Relaxed structures: Hg2Zn3S5

One point defect at a time was put into Hg2Zn3S5: Hg-on-Zn antisite (site 2 of 3); Hg-on-Zn antisite (site 3 of 3); Hg vacancy (site 1 of 2). The perfect cell has 30 atoms. Its lattice was held, and the atoms relaxed.

Hg2Zn3S5 (Cm), relaxed in PBEsol:
{"group": "Cm", "cell": {"a": 6.77, "b": 3.909, "c": 16.414, "beta": 97.9}, "sites": [["Hg", "2a", 0.2356, 0.5, 0.2054], ["Hg", "2a", 0.4952, 0.5, 0.985], ["S", "2a", 0.0911, 0, 0.2721], ["S", "2a", 0.1844, 0.5, 0.0525], ["S", "2a", 0.2147, 0, 0.6449], ["S", "2a", 0.4434, 0.5, 0.8312], ["S", "2a", 0.4858, 0, 0.4575], ["Zn", "2a", 0.0332, 0.5, 0.6001], ["Zn", "2a", 0.1378, 0, 0.4137], ["Zn", "2a", 0.2622, 0, 0.7875]]}

A neutral Hg-on-Zn antisite (site 2 of 3) in Hg2Zn3S5 (Cm), 30-atom cell, relaxed in PBEsol:
30
Lattice="0 6.7704 0 5.8633 -3.3852 0 -1.9544 -1.1284 -16.2584" pbc="T T T"
Hg 1.973 -1.141 -16.029
Hg -0.015 2.248 -16.032
Hg 3.907 2.279 -16.029
S 1.97 -1.139 -13.539
S -0.02 2.245 -13.54
S 3.907 2.276 -13.539
Zn 0.017 -0.011 -12.85
Zn 3.907 0.02 -12.85
Zn 1.934 3.373 -12.851
S 0.132 -0.079 -10.548
S 3.907 0.153 -10.548
S 1.82 3.308 -10.548
Hg 3.908 -2.257 -9.771
Zn 1.952 1.128 -9.745
Zn -0.001 4.512 -9.745
S 1.952 1.13 -7.429
S 0 4.511 -7.429
S 3.911 -2.256 -7.264
Zn 0.021 -0.016 -6.687
Zn 3.905 0.026 -6.687
Zn 1.936 3.375 -6.686
S 0.022 -0.024 -4.393
S 3.899 0.031 -4.393
S 1.952 3.384 -4.393
Hg -0.016 2.247 -3.373
Hg 1.977 -1.137 -3.306
Hg 3.913 2.281 -3.306
S 0 2.257 -0.886
S 1.955 -1.127 -0.835
S 3.91 2.256 -0.835

A neutral Hg-on-Zn antisite (site 3 of 3) in Hg2Zn3S5 (Cm), 30-atom cell, relaxed in PBEsol:
30
Lattice="0 6.7704 0 5.8633 -3.3852 0 -1.9544 -1.1284 -16.2584" pbc="T T T"
Hg 3.912 -4.473 -16.073
Hg 1.921 -1.148 -16.053
Hg 0.037 2.239 -16.073
S 1.815 -1.209 -13.573
S 0.137 2.175 -13.585
S 3.906 2.416 -13.585
Zn -0.004 0 -12.785
Hg 3.912 0.002 -12.823
Zn 1.952 3.382 -12.785
S -0.003 -0.002 -10.471
S 1.951 3.383 -10.471
S 3.906 -0.001 -10.312
Zn 3.906 -2.283 -9.716
Zn 1.931 1.139 -9.716
Zn 0.019 4.524 -9.714
S 3.908 -2.271 -7.404
S 1.942 1.135 -7.404
S 0.012 4.52 -7.401
Zn -0.001 0.001 -6.7
Zn 3.908 -0.001 -6.739
Zn 1.955 3.384 -6.7
S 0.002 0.007 -4.41
S 3.908 0 -4.442
S 1.961 3.383 -4.41
Hg 1.962 -1.124 -3.362
Hg 3.916 2.246 -3.357
Hg -0.006 2.269 -3.357
S 1.93 -1.143 -0.885
S 3.942 2.235 -0.881
S -0.003 2.296 -0.881

A neutral Hg vacancy (site 1 of 2) in Hg2Zn3S5 (Cm), 30-atom cell, relaxed in PBEsol:
29
Lattice="0 6.7704 0 5.8633 -3.3852 0 -1.9544 -1.1284 -16.2584" pbc="T T T"
Hg 1.954 -1.079 -16.093
Hg 0.043 2.232 -16.093
Hg 3.866 2.232 -16.105
S 1.952 -1.133 -13.538
S -0.005 2.257 -13.538
S 3.909 2.257 -13.546
Zn -0.002 -0.001 -12.801
Zn 3.904 0.002 -12.801
Zn 1.954 3.38 -12.801
S -0.006 -0.003 -10.458
S 3.908 0.005 -10.458
S 1.958 3.382 -10.458
Zn 3.908 -2.249 -9.702
Zn 1.946 1.124 -9.703
Zn 0.006 4.509 -9.702
S 3.91 -2.232 -7.365
S 1.934 1.117 -7.365
S 0.022 4.502 -7.365
Zn -0.023 -0.013 -6.591
Zn 3.91 0.029 -6.591
Zn 1.98 3.372 -6.591
S -0.261 -0.151 -4.283
S 3.911 0.312 -4.283
S 2.226 3.231 -4.283
Hg 1.958 -1.13 -3.715
Hg 0 2.261 -3.715
S 3.906 2.255 -0.957
S 1.956 -1.13 -0.912
S -0.001 2.259 -0.912
